Computed properties of Mo2MnV2Co (C2/m)

Mo2MnV2Co was built from Mo2Mn3Co (R-3m) by replacing 66.7% of the Mn by V in an ordered pattern.

r2SCAN: meta-GGA DFT (our DFT code), gave the structure
PBEsol: plane-wave DFT (our DFT code), relaxed for itself
PET-OMat-S: machine-learned potential, relaxed for itself
LDA (VWN): all-electron DFT (FLEUR), at the r2SCAN geometry

Computing times, on virtual CPUs of a shared AMD EPYC server
Method | k-points | One run
r2SCAN (our DFT code) | 10×10×10 | 1.8 min on 1 CPU
PBEsol (our DFT code) | 10×10×10 | 69 s on 1 CPU
LDA (VWN) (FLEUR) | 10×10×10 | not given
PET-OMat-S | n/a | under 1 s on 1 CPU
One run is the wall time to compute the 6-atom cell from scratch, at fixed geometry with those k-points, plus any analysis of its bands, orbitals and charges, which differs between methods.

The properties listed below are for a state with no moment on Co or Mn. The formation energy's elemental references include antiferromagnetic fcc Mn. The density of states is a broadened average over interpolated bands, and can be 20% or more from the value at the Fermi level itself. A review of the runs doubts the formation energy from r2SCAN (our DFT code), as the reference from which the result counts may be unsound.

data_Mo2MnV2Co
_symmetry_space_group_name_H-M 'C2/m'
_symmetry_Int_Tables_number 12
_cell_length_a 8.119
_cell_length_b 4.768
_cell_length_c 4.945
_cell_angle_alpha 90
_cell_angle_beta 125.74
_cell_angle_gamma 90
loop_
_atom_site_label
_atom_site_fract_x
_atom_site_fract_y
_atom_site_fract_z
V1 0.25 0.25 0.5
Mn1 0 0 0.5
Co1 0 0 0
Mo1 0.3765 0 0.1212

Property | r2SCAN | PBEsol | PET-OMat-S | LDA (VWN)
Formation energy (eV/atom) | 0.057 | −0.075 | −0.073 | n/a
Volume per atom (Å³) | 12.95 | 12.74 | 13.20 | n/a
Bulk modulus (GPa) | 257 | 262 | 219 | n/a
Density of states within 0.4 eV of E_F (states/eV per atom) | 1.18 | 1.28 | n/a | 1.29
Shear modulus (GPa) | 96 | 97 | 67 | n/a
Debye temperature from elasticity (K) | 473 | 474 | 396 | n/a

It has no band gap in r2SCAN, and the states at the Fermi level are mainly Mo d, V d and Co d.

At 0 K, PBEsol finds no imaginary vibration at the zone centre. In r2SCAN it is unstable against its elements.